Relaxed structures: V5S4

In V5S4, one S atom in 12 was replaced by C or I. All runs used one cell of 27 atoms, in which the atoms and the lattice relaxed.

V5S4 (I4/m), relaxed in HSE06:
{"group": "I4/m", "cell": {"a": 8.878, "c": 3.113}, "sites": [["S", "8h", 0.0641, 0.2729, 0], ["V", "2a", 0, 0, 0], ["V", "8h", 0.1216, 0.7994, 0.5]]}

V5S4 (I4/m), relaxed in HISS:
{"group": "I4/m", "cell": {"a": 8.858, "c": 3.105}, "sites": [["S", "8h", 0.0644, 0.2725, 0], ["V", "2a", 0, 0, 0], ["V", "8h", 0.122, 0.7992, 0.5]]}

C substituting for S in V5S4 (I4/m), 1 in 12, relaxed in r2SCAN:
27
Lattice="-4.4446 -4.3978 -4.7246 -4.4816 4.4353 -4.7246 4.4446 4.3978 -4.7246" pbc="T T T"
S -3.889 2.016 -11.024
C -2.461 5.024 -11.024
V -2.663 3.449 -9.573
S -0.559 2.438 -9.462
V -5.54 2.684 -9.456
S -6.487 0.583 -9.431
V -1.761 1.095 -7.894
S -3.893 2.022 -7.879
V -4.47 4.425 -7.866
S -2.043 4.98 -7.893
V -1.095 7.082 -7.868
V -7.107 -0.949 -7.751
V 1.125 1.715 -7.813
V -3.361 -2.673 -6.299
S -2.426 -0.552 -6.299
V -0.04 -0.003 -6.299
S -0.578 2.419 -6.299
V -5.607 2.553 -6.299
V -2.686 3.343 -6.299
V 2.691 5.487 -6.299
V 1.125 1.715 -4.786
V -1.761 1.095 -4.705
S -3.893 2.022 -4.72
S 2.054 3.829 -4.732
V -4.47 4.425 -4.733
S -2.391 -0.569 -3.143
S -0.559 2.438 -3.137

C substituting for S in V5S4 (I4/m), 1 in 12, relaxed in PBEsol:
27
Lattice="-4.4106 -4.3625 -4.6492 -4.4448 4.397 -4.6492 4.4106 4.3625 -4.6492" pbc="T T T"
S -3.874 1.992 -10.848
C -2.426 4.971 -10.848
V -2.636 3.398 -9.4
S -6.425 0.557 -9.283
S -0.534 2.428 -9.311
V -5.508 2.647 -9.305
V -1.759 1.097 -7.769
S -3.88 1.993 -7.755
S -2.014 4.919 -7.764
V 1.122 1.712 -7.699
V -4.432 4.385 -7.74
V -1.097 7.01 -7.742
V -7.047 -0.965 -7.647
V -3.32 -2.637 -6.199
S -2.411 -0.526 -6.199
V -0.031 0.001 -6.199
S -0.551 2.408 -6.199
V -5.572 2.523 -6.199
V -2.657 3.303 -6.199
V 2.659 5.456 -6.199
V 1.122 1.712 -4.699
S 2.03 3.816 -4.656
V -4.432 4.385 -4.657
V -1.759 1.097 -4.629
S -3.88 1.993 -4.643
S -2.381 -0.546 -3.093
S -0.534 2.428 -3.087

C substituting for S in V5S4 (I4/m), 1 in 12, relaxed in HSE06:
27
Lattice="-4.408 -4.3782 -4.6516 -4.4439 4.4146 -4.6516 4.408 4.3782 -4.6516" pbc="T T T"
S -3.862 2.006 -10.854
C -2.449 4.987 -10.854
V -2.633 3.412 -9.407
S -6.413 0.571 -9.289
S -0.545 2.438 -9.317
V -5.513 2.669 -9.308
V -1.751 1.103 -7.773
S -3.863 2.003 -7.759
S -2.005 4.949 -7.767
V 1.126 1.711 -7.703
V -4.431 4.404 -7.745
V -1.105 7.047 -7.748
V -7.041 -0.966 -7.649
V -3.319 -2.658 -6.202
S -2.424 -0.539 -6.202
V -0.051 -0.004 -6.202
S -0.557 2.416 -6.202
V -5.56 2.555 -6.202
V -2.644 3.313 -6.202
V 2.653 5.473 -6.202
V 1.126 1.711 -4.701
S 2.023 3.818 -4.66
V -4.431 4.404 -4.66
V -1.751 1.103 -4.632
S -3.863 2.003 -4.645
S -2.385 -0.56 -3.092
S -0.545 2.438 -3.087

C substituting for S in V5S4 (I4/m), 1 in 12, relaxed in HISS:
27
Lattice="-4.401 -4.37 -4.6377 -4.4315 4.401 -4.6377 4.401 4.37 -4.6377" pbc="T T T"
S -3.853 2.007 -10.821
C -2.482 4.975 -10.821
V -2.619 3.411 -9.383
S -6.392 0.561 -9.267
S -0.54 2.427 -9.284
V -5.507 2.653 -9.282
V -1.74 1.095 -7.743
V 1.117 1.71 -7.691
S -3.845 2.004 -7.746
V -4.412 4.395 -7.73
S -1.991 4.931 -7.738
V -1.106 7.023 -7.723
V -7.02 -0.959 -7.621
V -3.304 -2.656 -6.184
S -2.43 -0.538 -6.184
V -0.073 -0.007 -6.184
S -0.55 2.416 -6.184
V -5.545 2.526 -6.184
V -2.624 3.293 -6.184
V 2.639 5.467 -6.184
V 1.117 1.71 -4.676
S 2.03 3.811 -4.652
V -1.74 1.095 -4.625
S -3.845 2.004 -4.621
V -4.412 4.395 -4.637
S -2.371 -0.56 -3.078
S -0.54 2.427 -3.084

I substituting for S in V5S4 (I4/m), 1 in 12, relaxed in r2SCAN:
27
Lattice="-4.4726 -4.5842 -4.8101 -4.4215 4.5333 -4.8101 4.4726 4.5842 -4.8101" pbc="T T T"
S -3.853 2.116 -11.224
V -4.407 4.528 -11.224
I -1.604 5.014 -11.224
V -0.02 0.011 -9.605
S -6.493 0.572 -9.647
S -0.59 2.389 -9.588
V -5.521 2.719 -9.612
V -2.677 3.405 -9.504
V -7.15 -1.179 -8.133
V -1.794 1.056 -7.974
V 1.065 1.831 -8.027
S -3.862 2.108 -8.009
S -2.021 5.156 -7.99
V -1.048 7.304 -8.025
V -3.413 -2.744 -6.413
S -2.438 -0.623 -6.413
S -0.561 2.435 -6.413
V -5.464 2.905 -6.413
V -2.661 3.479 -6.413
V 2.69 5.648 -6.413
V -1.794 1.056 -4.853
V 1.065 1.831 -4.8
S -3.862 2.108 -4.818
S 2.008 3.996 -4.79
S -2.465 -0.588 -3.227
V -0.02 0.011 -3.222
S -0.59 2.389 -3.239

I substituting for S in V5S4 (I4/m), 1 in 12, relaxed in PBEsol:
27
Lattice="-4.4352 -4.5449 -4.7217 -4.3855 4.4955 -4.7217 4.4352 4.5449 -4.7217" pbc="T T T"
S -3.848 2.087 -11.017
V -4.375 4.487 -11.017
I -1.564 4.952 -11.017
S -6.433 0.547 -9.469
V -0.019 0.014 -9.429
S -0.564 2.376 -9.412
V -5.489 2.685 -9.436
V -2.645 3.362 -9.339
V -7.08 -1.183 -7.974
V 1.076 1.826 -7.868
S -3.851 2.086 -7.862
V -1.054 7.23 -7.877
V -1.795 1.06 -7.832
S -1.998 5.092 -7.843
V -3.371 -2.706 -6.296
S -2.43 -0.595 -6.296
S -0.54 2.421 -6.296
V -5.438 2.86 -6.296
V -2.623 3.438 -6.296
V 2.648 5.62 -6.296
V -1.795 1.06 -4.759
V 1.076 1.826 -4.724
S -3.851 2.086 -4.729
S 1.984 3.982 -4.705
S -2.452 -0.562 -3.165
V -0.019 0.014 -3.163
S -0.564 2.376 -3.179

I substituting for S in V5S4 (I4/m), 1 in 12, relaxed in HSE06:
27
Lattice="-4.4535 -4.5515 -4.7229 -4.3997 4.4981 -4.7229 4.4535 4.5515 -4.7229" pbc="T T T"
S -3.843 2.087 -11.02
V -4.389 4.496 -11.02
I -1.584 4.97 -11.02
S -6.453 0.557 -9.473
V -0.02 0.01 -9.44
S -0.58 2.388 -9.412
V -5.508 2.679 -9.432
V -2.65 3.369 -9.333
V -7.104 -1.182 -7.985
V 1.076 1.826 -7.876
S -3.851 2.072 -7.871
V -1.054 7.23 -7.885
V -1.794 1.063 -7.83
S -1.999 5.108 -7.844
V -3.389 -2.703 -6.297
S -2.434 -0.61 -6.297
S -0.56 2.435 -6.297
V -5.442 2.87 -6.297
V -2.64 3.44 -6.297
V 2.669 5.623 -6.297
V -1.794 1.063 -4.764
V 1.076 1.826 -4.719
S -3.851 2.072 -4.723
S 1.988 3.97 -4.706
S -2.466 -0.581 -3.166
V -0.02 0.01 -3.154
S -0.58 2.388 -3.182

I substituting for S in V5S4 (I4/m), 1 in 12, relaxed in HISS:
27
Lattice="-4.4526 -4.5417 -4.7116 -4.3995 4.4892 -4.7116 4.4526 4.5417 -4.7116" pbc="T T T"
S -3.844 2.084 -10.994
I -1.609 4.963 -10.994
V -0.017 0.006 -9.428
S -6.452 0.556 -9.447
S -0.585 2.379 -9.391
V -5.508 2.677 -9.413
V -2.644 3.365 -9.301
V -7.097 -1.177 -7.974
V 1.084 1.826 -7.857
V -1.055 7.218 -7.862
V -1.794 1.066 -7.812
S -3.846 2.066 -7.849
S -1.999 5.098 -7.829
V -3.39 -2.698 -6.282
S -2.435 -0.611 -6.282
V -0.007 -0.004 -6.282
S -0.568 2.423 -6.282
V -5.431 2.854 -6.282
V -2.642 3.432 -6.282
V 2.664 5.623 -6.282
V -1.794 1.066 -4.752
V 1.084 1.826 -4.707
S -3.846 2.066 -4.715
S 1.995 3.961 -4.7
S -2.458 -0.581 -3.152
S -0.585 2.379 -3.173
V -0.017 0.006 -3.136
